Relaxed structures: Sr3Pt7Au2

In Sr3Pt7Au2, one Au atom in 6 was replaced by Ag, Cd or In. All runs used one cell of 36 atoms, in which the atoms and the lattice relaxed.

Sr3Pt7Au2 (C2/m), relaxed in PBEsol:
{"group": "C2/m", "cell": {"a": 9.474, "b": 5.47, "c": 9.473, "beta": 109.48}, "sites": [["Au", "4i", 0.1671, 0.5, 0.0014], ["Pt", "2d", 0, 0.5, 0.5], ["Pt", "4i", 0.0857, 0.5, 0.2542], ["Pt", "8j", 0.1657, 0.2485, 0.7458], ["Sr", "2a", 0, 0, 0], ["Sr", "4i", 0.1414, 0, 0.424]]}

Sr3Pt7Au2 (C2/m), relaxed in HISS:
{"group": "C2/m", "cell": {"a": 9.519, "b": 5.494, "c": 9.557, "beta": 109.4}, "sites": [["Au", "4i", 0.1673, 0.5, 0.0021], ["Pt", "2d", 0, 0.5, 0.5], ["Pt", "4i", 0.0853, 0.5, 0.2542], ["Pt", "8j", 0.1657, 0.249, 0.7457], ["Sr", "2a", 0, 0, 0], ["Sr", "4i", 0.141, 0, 0.4229]]}

Sr3Pt7Au2 (C2/m), relaxed in HSE06:
{"group": "C2/m", "cell": {"a": 9.539, "b": 5.506, "c": 9.57, "beta": 109.41}, "sites": [["Au", "4i", 0.1673, 0.5, 0.002], ["Pt", "2d", 0, 0.5, 0.5], ["Pt", "4i", 0.0853, 0.5, 0.254], ["Pt", "8j", 0.1657, 0.249, 0.7459], ["Sr", "2a", 0, 0, 0], ["Sr", "4i", 0.141, 0, 0.423]]}

Ag substituting for Au in Sr3Pt7Au2 (C2/m), 1 in 6, relaxed in r2SCAN:
36
Lattice="2.7565 -1.5915 -9.0087 -8.2681 -4.7735 0.0003 -8.2682 4.7736 0.0006" pbc="T T T"
Au -0.001 -0.075 -8.993
Au -10.96 0.038 -8.992
Au -5.576 0.037 -8.99
Pt -6.9 -3.986 -6.733
Pt -4.124 -3.983 -6.731
Pt -11.022 -1.579 -6.732
Pt -5.515 -1.581 -6.731
Pt 0.002 -1.587 -6.69
Pt -9.649 0.792 -6.69
Pt -6.886 0.793 -6.693
Pt -4.144 0.793 -6.731
Pt -1.369 0.789 -6.731
Sr -13.773 -1.587 -5.188
Sr -8.268 -1.6 -5.188
Sr -2.763 -1.587 -5.207
Pt -11.024 -3.176 -4.513
Pt -5.517 -3.186 -4.513
Pt -8.262 1.588 -4.492
Sr -11.023 0.001 -3.814
Sr -5.512 0 -3.817
Sr 0 -0.001 -3.815
Pt -9.642 -2.385 -2.287
Pt -6.893 -2.383 -2.286
Pt -4.119 -2.379 -2.302
Pt -13.779 -0.005 -2.287
Pt -8.269 -0.007 -2.278
Pt -2.756 -0.017 -2.302
Pt -9.662 2.396 -2.295
Pt -6.884 2.391 -2.278
Pt -4.139 2.387 -2.286
Au -13.774 -1.586 -0.019
Au -8.269 -1.599 -0.019
Ag -2.762 -1.588 0
Sr -16.493 0.021 0.001
Sr -11.021 -0.048 0.001
Sr -5.559 0.027 -0.008

Ag substituting for Au in Sr3Pt7Au2 (C2/m), 1 in 6, relaxed in PBEsol:
36
Lattice="2.7348 -1.5789 -8.9353 -8.2026 -4.7357 0.0003 -8.2028 4.7359 0.0007" pbc="T T T"
Ag -0.004 -3.155 -8.934
Au 0 -0.057 -8.923
Au -10.887 0.029 -8.923
Au -5.518 0.028 -8.921
Pt -6.844 -3.954 -6.675
Pt -4.091 -3.951 -6.674
Pt -10.935 -1.567 -6.674
Pt -5.471 -1.569 -6.674
Pt -4.111 0.787 -6.674
Pt -1.358 0.783 -6.674
Pt 0.002 -1.574 -6.641
Pt -9.573 0.785 -6.64
Pt -6.83 0.786 -6.643
Sr -2.74 -1.575 -5.159
Sr -13.665 -1.575 -5.143
Sr -8.202 -1.586 -5.143
Pt -10.937 -3.152 -4.474
Pt -5.473 -3.16 -4.474
Pt -8.198 1.576 -4.457
Sr -10.936 0 -3.787
Sr -5.469 0 -3.789
Sr 0 -0.001 -3.788
Pt -9.564 -2.366 -2.269
Pt -6.839 -2.363 -2.267
Pt -4.087 -2.36 -2.282
Pt -13.67 -0.005 -2.268
Pt -8.204 -0.008 -2.261
Pt -2.734 -0.016 -2.282
Pt -9.586 2.377 -2.276
Pt -6.83 2.373 -2.261
Pt -4.107 2.369 -2.267
Au -13.666 -1.575 -0.014
Au -8.204 -1.585 -0.015
Sr -16.373 0.016 0.001
Sr -10.935 -0.036 0.001
Sr -5.503 0.02 -0.005

Ag substituting for Au in Sr3Pt7Au2 (C2/m), 1 in 6, relaxed in HISS:
36
Lattice="2.7477 -1.5864 -9.0223 -8.2415 -4.7568 0.0001 -8.2427 4.7589 0.0002" pbc="T T T"
Ag -0.004 -3.169 -9.021
Au -0.001 -0.057 -9.005
Au -10.941 0.031 -9.005
Au -5.543 0.029 -9.002
Pt -6.876 -3.97 -6.744
Pt -4.114 -3.967 -6.741
Pt -10.988 -1.574 -6.744
Pt -5.498 -1.579 -6.74
Pt 0 -1.581 -6.699
Pt -9.62 0.792 -6.699
Pt -6.864 0.791 -6.704
Pt -4.128 0.793 -6.74
Pt -1.369 0.789 -6.741
Sr -13.729 -1.58 -5.205
Sr -8.242 -1.593 -5.205
Sr -2.755 -1.581 -5.219
Pt -10.989 -3.162 -4.519
Pt -5.502 -3.176 -4.52
Pt -8.235 1.583 -4.5
Sr -10.988 0.003 -3.814
Sr -5.494 0 -3.816
Sr -0.001 -0.002 -3.814
Pt -9.611 -2.378 -2.292
Pt -6.869 -2.376 -2.289
Pt -4.109 -2.373 -2.304
Pt -13.735 -0.002 -2.292
Pt -8.242 -0.004 -2.283
Pt -2.746 -0.012 -2.304
Pt -9.628 2.387 -2.298
Pt -6.865 2.383 -2.283
Pt -4.124 2.379 -2.289
Au -13.732 -1.581 -0.021
Au -8.242 -1.591 -0.022
Sr -16.448 0.02 0
Sr -10.987 -0.039 0
Sr -5.534 0.023 -0.009

Ag substituting for Au in Sr3Pt7Au2 (C2/m), 1 in 6, relaxed in HSE06:
36
Lattice="2.7533 -1.5896 -9.0323 -8.2585 -4.7668 0.0001 -8.2596 4.7687 0.0001" pbc="T T T"
Au -0.001 -0.059 -9.016
Au -10.962 0.031 -9.016
Au -5.556 0.03 -9.013
Pt -6.89 -3.979 -6.752
Pt -11.01 -1.578 -6.752
Pt -4.122 -3.975 -6.749
Pt -5.509 -1.581 -6.749
Pt 0.001 -1.585 -6.709
Pt -9.639 0.793 -6.709
Pt -6.878 0.793 -6.714
Pt -4.138 0.794 -6.749
Pt -1.371 0.79 -6.749
Sr -13.758 -1.584 -5.209
Sr -8.259 -1.597 -5.209
Sr -2.76 -1.585 -5.224
Pt -11.012 -3.169 -4.524
Pt -5.512 -3.182 -4.524
Pt -8.253 1.586 -4.505
Sr -11.011 0.003 -3.819
Sr -5.506 0.001 -3.821
Sr -0.001 -0.002 -3.819
Pt -9.631 -2.382 -2.293
Pt -6.883 -2.381 -2.291
Pt -4.117 -2.377 -2.307
Pt -13.763 -0.002 -2.293
Pt -8.259 -0.004 -2.285
Pt -2.752 -0.013 -2.307
Pt -9.649 2.392 -2.3
Pt -6.879 2.388 -2.285
Pt -4.132 2.384 -2.291
Au -13.76 -1.584 -0.02
Au -8.259 -1.595 -0.02
Ag -2.757 -1.586 0
Sr -16.481 0.02 0
Sr -11.009 -0.04 0
Sr -5.546 0.024 -0.008

Cd substituting for Au in Sr3Pt7Au2 (C2/m), 1 in 6, relaxed in r2SCAN:
36
Lattice="2.7641 -1.5958 -8.9997 -8.2893 -4.7859 0.0006 -8.2892 4.7858 0.0012" pbc="T T T"
Cd -0.006 -3.187 -8.992
Au 0 -0.11 -8.985
Au -10.957 0.055 -8.984
Au -5.619 0.053 -8.984
Pt -6.919 -3.997 -6.726
Pt -4.133 -3.991 -6.723
Pt -11.051 -1.581 -6.725
Pt -5.528 -1.585 -6.725
Pt 0.002 -1.591 -6.687
Pt -9.674 0.794 -6.686
Pt -6.901 0.794 -6.693
Pt -4.154 0.794 -6.725
Pt -1.373 0.789 -6.723
Sr -13.806 -1.59 -5.182
Sr -8.289 -1.606 -5.183
Sr -2.771 -1.591 -5.204
Pt -11.052 -3.186 -4.508
Pt -5.53 -3.193 -4.509
Pt -8.283 1.591 -4.487
Sr -8.288 -4.785 -3.809
Sr -11.052 -0.002 -3.808
Sr -5.526 0 -3.811
Pt -9.666 -2.39 -2.282
Pt -6.912 -2.388 -2.281
Pt -4.134 -2.39 -2.299
Pt -13.815 -0.005 -2.281
Pt -8.291 -0.008 -2.274
Pt -2.76 -0.01 -2.299
Pt -9.682 2.399 -2.294
Pt -6.902 2.399 -2.274
Pt -4.151 2.394 -2.281
Au -13.807 -1.59 -0.014
Au -8.289 -1.605 -0.015
Sr -11.048 -0.125 0.001
Sr -16.468 0.059 0.002
Sr -5.64 0.066 -0.01

Cd substituting for Au in Sr3Pt7Au2 (C2/m), 1 in 6, relaxed in PBEsol:
36
Lattice="2.7414 -1.5828 -8.93 -8.2223 -4.7471 0.0004 -8.2224 4.7472 0.0008" pbc="T T T"
Cd -0.005 -3.162 -8.92
Au 0.001 -0.088 -8.919
Au -10.887 0.043 -8.919
Au -5.557 0.043 -8.918
Pt -6.863 -3.964 -6.672
Pt -4.1 -3.959 -6.67
Pt -10.961 -1.569 -6.672
Pt -5.483 -1.573 -6.671
Pt -4.12 0.787 -6.671
Pt -1.362 0.783 -6.67
Pt 0.001 -1.575 -6.636
Pt -9.599 0.787 -6.635
Pt -6.843 0.786 -6.64
Sr -2.748 -1.578 -5.159
Sr -13.695 -1.578 -5.14
Sr -8.222 -1.592 -5.141
Pt -10.963 -3.159 -4.473
Pt -5.486 -3.168 -4.473
Pt -8.216 1.579 -4.453
Sr -8.22 -4.746 -3.784
Sr -10.963 -0.002 -3.784
Sr -5.483 0.001 -3.786
Pt -9.588 -2.371 -2.265
Pt -6.857 -2.368 -2.264
Pt -4.102 -2.37 -2.283
Pt -13.704 -0.006 -2.264
Pt -8.225 -0.009 -2.258
Pt -2.739 -0.01 -2.283
Pt -9.604 2.38 -2.278
Pt -6.846 2.38 -2.258
Pt -4.118 2.375 -2.264
Au -13.697 -1.578 -0.011
Au -8.223 -1.59 -0.012
Sr -10.96 -0.108 0.001
Sr -16.349 0.051 0.001
Sr -5.58 0.057 -0.009

Cd substituting for Au in Sr3Pt7Au2 (C2/m), 1 in 6, relaxed in HISS:
36
Lattice="2.7565 -1.5915 -9.0026 -8.2663 -4.7724 0.0006 -8.2665 4.7726 0.0013" pbc="T T T"
Au -0.001 -0.091 -8.987
Au -10.944 0.047 -8.985
Au -5.585 0.043 -8.987
Pt -6.898 -3.984 -6.727
Pt -4.124 -3.978 -6.723
Pt -11.02 -1.578 -6.727
Pt -5.512 -1.583 -6.724
Pt 0.001 -1.588 -6.7
Pt -9.646 0.794 -6.699
Pt -6.884 0.793 -6.708
Pt -4.141 0.793 -6.724
Pt -1.372 0.788 -6.723
Sr -13.769 -1.586 -5.192
Sr -8.266 -1.6 -5.193
Sr -2.762 -1.587 -5.208
Pt -11.022 -3.178 -4.507
Pt -5.514 -3.183 -4.507
Pt -8.26 1.587 -4.494
Sr -8.265 -4.771 -3.803
Sr -11.022 -0.001 -3.803
Sr -5.509 -0.001 -3.804
Pt -9.64 -2.384 -2.282
Pt -6.891 -2.382 -2.28
Pt -4.125 -2.386 -2.29
Pt -13.777 -0.004 -2.281
Pt -8.268 -0.006 -2.278
Pt -2.752 -0.007 -2.29
Pt -9.651 2.39 -2.289
Pt -6.884 2.391 -2.278
Pt -4.138 2.386 -2.28
Au -13.772 -1.587 -0.015
Au -8.266 -1.597 -0.015
Cd -2.761 -1.588 0.001
Sr -11.019 -0.121 0.002
Sr -16.427 0.059 0.002
Sr -5.619 0.063 -0.007

Cd substituting for Au in Sr3Pt7Au2 (C2/m), 1 in 6, relaxed in HSE06:
36
Lattice="2.7623 -1.5948 -9.0142 -8.2838 -4.7827 0.0007 -8.2837 4.7826 0.0013" pbc="T T T"
Cd -0.005 -3.186 -9.011
Au -0.001 -0.093 -8.999
Au -10.965 0.047 -8.998
Au -5.6 0.044 -8.999
Pt -6.913 -3.994 -6.737
Pt -4.132 -3.987 -6.734
Pt -11.043 -1.582 -6.736
Pt -5.524 -1.586 -6.735
Pt 0.001 -1.591 -6.706
Pt -9.667 0.795 -6.705
Pt -6.898 0.794 -6.713
Pt -4.15 0.795 -6.735
Pt -1.375 0.789 -6.734
Sr -13.798 -1.59 -5.197
Sr -8.283 -1.604 -5.198
Sr -2.768 -1.59 -5.215
Pt -11.045 -3.185 -4.513
Pt -5.526 -3.19 -4.514
Pt -8.278 1.591 -4.498
Sr -8.282 -4.781 -3.809
Sr -11.045 -0.002 -3.809
Sr -5.522 0 -3.81
Pt -9.66 -2.39 -2.284
Pt -6.906 -2.387 -2.282
Pt -4.133 -2.39 -2.297
Pt -13.805 -0.005 -2.283
Pt -8.286 -0.007 -2.279
Pt -2.758 -0.008 -2.297
Pt -9.672 2.396 -2.294
Pt -6.898 2.396 -2.279
Pt -4.146 2.392 -2.282
Au -13.8 -1.591 -0.014
Au -8.284 -1.602 -0.015
Sr -11.042 -0.122 0.002
Sr -16.461 0.058 0.002
Sr -5.632 0.063 -0.008

In substituting for Au in Sr3Pt7Au2 (C2/m), 1 in 6, relaxed in r2SCAN:
36
Lattice="2.7712 -1.5999 -8.9787 -8.3074 -4.7964 0.0013 -8.3074 4.7963 0.0025" pbc="T T T"
Sr -2.895 -1.526 -8.975
Au -0.001 -0.082 -8.964
Au -11.006 0.042 -8.961
Au -5.604 0.038 -8.965
Pt -6.934 -4.005 -6.703
Pt -4.141 -3.996 -6.696
Pt -11.075 -1.585 -6.701
Pt -5.534 -1.589 -6.695
Pt -0.002 -1.594 -6.706
Pt -9.697 0.799 -6.704
Pt -6.916 0.795 -6.716
Pt -4.16 0.791 -6.695
Pt -1.379 0.788 -6.696
Sr -13.842 -1.598 -5.176
Sr -8.307 -1.602 -5.178
Sr -2.769 -1.599 -5.172
Pt -5.539 -3.198 -4.491
Pt -8.302 1.596 -4.489
Pt -2.769 1.6 -4.491
Sr -8.306 -4.795 -3.8
Sr -11.077 -0.002 -3.798
Sr -5.534 -0.002 -3.796
Pt -9.683 -2.393 -2.278
Pt -6.93 -2.392 -2.276
Pt -4.152 -2.404 -2.266
Pt -13.846 -0.01 -2.277
Pt -8.309 -0.011 -2.279
Pt -2.763 0.002 -2.266
Pt -9.689 2.396 -2.272
Pt -6.914 2.405 -2.279
Pt -4.163 2.401 -2.276
Sr -8.18 -4.723 0
Au -13.845 -1.598 -0.008
Au -8.308 -1.6 -0.009
In -2.771 -1.598 -0.01
Sr -11.077 -0.147 0.002

In substituting for Au in Sr3Pt7Au2 (C2/m), 1 in 6, relaxed in PBEsol:
36
Lattice="2.7477 -1.5864 -8.914 -8.2391 -4.7568 0.0008 -8.2392 4.7569 0.0017" pbc="T T T"
Au 0.001 -0.068 -8.903
Au -10.927 0.033 -8.901
Au -5.548 0.032 -8.904
Pt -6.876 -3.971 -6.654
Pt -10.985 -1.573 -6.653
Pt -0.003 -1.577 -6.652
Pt -9.621 0.791 -6.65
Pt -6.856 0.787 -6.659
Pt -4.108 -3.963 -6.649
Pt -5.489 -1.576 -6.648
Pt -4.125 0.785 -6.648
Pt -1.368 0.782 -6.649
Sr -13.728 -1.584 -5.137
Sr -8.239 -1.59 -5.138
Sr -2.748 -1.585 -5.132
Pt -10.986 -3.168 -4.459
Pt -5.495 -3.173 -4.46
Pt -8.234 1.583 -4.455
Sr -8.238 -4.755 -3.777
Sr -10.986 -0.002 -3.776
Sr -5.49 -0.001 -3.774
Pt -9.604 -2.373 -2.262
Pt -6.873 -2.372 -2.26
Pt -4.119 -2.383 -2.257
Pt -13.732 -0.01 -2.261
Pt -8.241 -0.011 -2.262
Pt -2.742 0.002 -2.257
Pt -9.61 2.377 -2.261
Pt -6.857 2.385 -2.262
Pt -4.129 2.382 -2.26
Sr -8.123 -4.69 0
Au -13.731 -1.584 -0.007
Au -8.24 -1.587 -0.008
In -2.748 -1.585 -0.003
Sr -10.985 -0.134 0.001
Sr -5.609 0.067 0.001

In substituting for Au in Sr3Pt7Au2 (C2/m), 1 in 6, relaxed in HISS:
36
Lattice="2.7655 -1.5967 -8.9731 -8.2864 -4.7839 0.002 -8.2866 4.7843 0.0041" pbc="T T T"
Sr -5.4 -6.307 -8.97
Sr -8.287 -1.738 -8.968
Sr -2.877 -1.528 -8.962
Au 0 -0.061 -8.956
Au -10.996 0.031 -8.952
Au -5.566 0.024 -8.96
Pt -6.912 -3.996 -6.693
Pt -4.13 -3.984 -6.686
Pt -11.044 -1.584 -6.691
Pt -5.52 -1.587 -6.684
Pt -0.002 -1.596 -6.723
Pt -9.668 0.8 -6.719
Pt -6.901 0.795 -6.734
Pt -4.148 0.79 -6.684
Pt -1.377 0.785 -6.686
Sr -8.285 -1.595 -5.181
Sr -2.759 -1.596 -5.169
Sr -5.523 3.188 -5.181
Pt -5.52 -3.186 -4.482
Pt -8.286 1.595 -4.492
Pt -2.763 1.59 -4.482
Sr -8.284 -4.781 -3.79
Sr -11.05 -0.003 -3.788
Sr -5.52 -0.002 -3.784
Pt -9.658 -2.389 -2.274
Pt -6.911 -2.384 -2.272
Pt -13.809 -0.009 -2.272
Pt -8.291 -0.009 -2.282
Pt -9.661 2.388 -2.259
Pt -6.9 2.401 -2.282
Pt -4.153 2.393 -2.272
Pt -4.143 -2.401 -2.249
Pt -2.755 0.004 -2.249
Au -8.286 -1.59 -0.008
In -2.76 -1.596 -0.022
Au -5.528 3.187 -0.008

In substituting for Au in Sr3Pt7Au2 (C2/m), 1 in 6, relaxed in HSE06:
36
Lattice="2.771 -1.5998 -8.9862 -8.3042 -4.7948 0.0019 -8.3039 4.7943 0.0037" pbc="T T T"
Sr -5.409 -6.32 -8.983
Sr -8.303 -1.745 -8.981
Sr -2.888 -1.529 -8.979
Au 0 -0.067 -8.971
Au -11.014 0.033 -8.967
Au -5.586 0.029 -8.973
Pt -6.928 -4.005 -6.705
Pt -4.139 -3.993 -6.699
Pt -11.068 -1.588 -6.703
Pt -5.532 -1.591 -6.698
Pt -0.002 -1.598 -6.726
Pt -9.69 0.8 -6.722
Pt -6.914 0.795 -6.734
Pt -4.157 0.791 -6.698
Pt -1.38 0.786 -6.699
Sr -13.837 -1.599 -5.185
Sr -8.303 -1.601 -5.187
Sr -2.767 -1.599 -5.18
Pt -5.533 -3.195 -4.491
Pt -8.302 1.597 -4.496
Pt -2.768 1.595 -4.491
Sr -8.302 -4.792 -3.797
Sr -11.073 -0.004 -3.795
Sr -5.533 -0.002 -3.792
Pt -9.68 -2.394 -2.277
Pt -6.926 -2.391 -2.275
Pt -4.151 -2.405 -2.259
Pt -13.839 -0.01 -2.275
Pt -8.308 -0.01 -2.282
Pt -2.761 0.003 -2.259
Pt -9.683 2.394 -2.268
Pt -6.914 2.405 -2.282
Pt -4.161 2.399 -2.275
Au -8.304 -1.596 -0.008
In -2.767 -1.599 -0.017
Au -5.538 3.195 -0.008
